Computed properties of Zn6S3SeTe2 (Cm)

This crystal was modelled from Cd6S3SeTe2 (Cm; itself made from CdS by substitution) by replacing Cd by Zn.

Method
We optimised the atoms and lattice with plane-wave PBEsol in Quantum ESPRESSO, keeping the symmetry. We then ran the hybrid HSE06 (VASP) on the result. For comparison we relaxed it with the machine-learned potential PET-MAD-S 1.6.

Computing times, on virtual CPUs of a shared Intel Xeon server
Method | k-points | One run
PBEsol (Quantum ESPRESSO) | 6×6×3 | 4.2 min on 8 CPUs
r2SCAN (VASP) | 6×6×3 | not given
HSE06 (VASP) | 3×3×2 | not given
PET-MAD-S 1.6 | n/a | under 1 s on 1 CPU
One run is the wall time to compute the 12-atom cell from scratch, at fixed geometry with those k-points, plus any analysis of its bands, orbitals and charges, which differs between methods.

Spin-orbit coupling is left out of the properties listed below, though the crystal holds Te. The formation energy's elemental references include the S8 molecule.

Structure
The crystal is monoclinic (Cm). Its primitive cell in extended XYZ format, in Å:
12
Lattice="0 -3.9896 0 -7.3903 1.9948 0.0449 2.5482 0 -9.1548" pbc="T T T"
S 0.119 -1.995 -1.361
S -2.976 -1.995 -7.589
S -3.261 0 -0.845
Se -1.499 0 -4.375
Zn 0.607 0 -5.494
Zn -4.12 0 -8.193
Zn -5.118 0 -2.265
Zn -2.62 -1.995 -5.254
Zn -0.948 -1.995 -8.769
Zn -1.12 0 -1.902
Te 0.962 -1.995 -7.053
Te -4.817 -1.995 -3.834

Properties
Property | Method and value
Band gap (eV) | PBEsol gives 0.59, HSE06 gives 1.71
Formation energy (eV/atom) | PBEsol gives −0.592, PET-MAD-S 1.6 gives −0.793
Volume per atom (Å³) | PBEsol gives 22.46, PET-MAD-S 1.6 gives 22.98
Bulk modulus (GPa) | PET-MAD-S 1.6 gives 61

In PBEsol the gap is direct; the valence edge is mainly Te p; the conduction edge is mainly Zn s and S s.

Stability
At 0 K, PET-MAD-S 1.6 finds no imaginary vibration in a supercell of 24 atoms.